RuCo2Rh3Al6 (Pmm2)

RuCo2Rh3Al6 was built from RuCo2Ni3Al6 (Pmm2; itself made from NiAl by substitution) by replacing Ni by Rh.

Method
Our DFT code relaxed the cell in r2SCAN, with our DFT code's soft PAW datasets, plane waves to 500 eV, Gaussian smearing of 0.1 eV. A copy was also relaxed with the hybrid HSE06 (our DFT code) and the machine-learned potential MACE-MPA-0.

Computing times, on virtual CPUs of a shared AMD EPYC server
Method | k-points | One run
r2SCAN (our DFT code) | 10×5×4 | 96 s on 1 CPU
SCAN (VASP) | 10×5×4 | not given
TM (VASP) | 10×5×4 | not given
HSE06 (our DFT code) | 10×5×4 | 72 s on 6 CPUs
HISS (our DFT code) | 10×5×4 | 79 s on 6 CPUs
MACE-MPA-0 | n/a | under 1 s on 1 CPU
One run is the wall time to compute the 12-atom cell from scratch, at fixed geometry with those k-points, plus any analysis of its bands, orbitals and charges, which differs between methods.

The properties listed below are for a state with no moment on Co. HSE06 tends to make a metal's bands too wide and its moments too large, so a GGA is often nearer to measurement. The density of states is a broadened average over interpolated bands, and can be 20% or more from the value at the Fermi level itself.

Structure
The crystal is orthorhombic (Pmm2). Its primitive cell in extended XYZ format, in Å:
12
Lattice="2.94 0 0 0 5.8456 0 0 0 8.7976" pbc="T T T"
Al 1.47 4.379 7.258
Al 1.47 1.466 7.258
Al 1.47 4.328 4.43
Al 1.47 1.518 4.43
Al 1.47 4.353 1.511
Al 1.47 1.493 1.511
Co 0 2.923 5.85
Co 0 2.923 2.956
Rh 0 0 0.018
Rh 0 2.923 8.79
Rh 0 0 2.935
Ru 0 0 5.84

Stability
At 0 K, PBEsol in our DFT code finds no imaginary vibration at the zone centre.

Properties
Formation energy (eV/atom): r2SCAN gives −0.897, HSE06 gives −0.997, MACE-MPA-0 gives −0.866
Volume per atom (Å³): r2SCAN gives 12.60, HSE06 gives 12.47, MACE-MPA-0 gives 12.93
Bulk modulus (GPa): r2SCAN gives 210, MACE-MPA-0 gives 197
Density of states within 0.4 eV of E_F (states/eV per atom): r2SCAN gives 0.26, HSE06 gives 0.13
Shear modulus (GPa): r2SCAN gives 130, MACE-MPA-0 gives 116

It has no band gap in r2SCAN, and the states at the Fermi level are mainly Co d and Rh d. It has none in HSE06 or HISS either.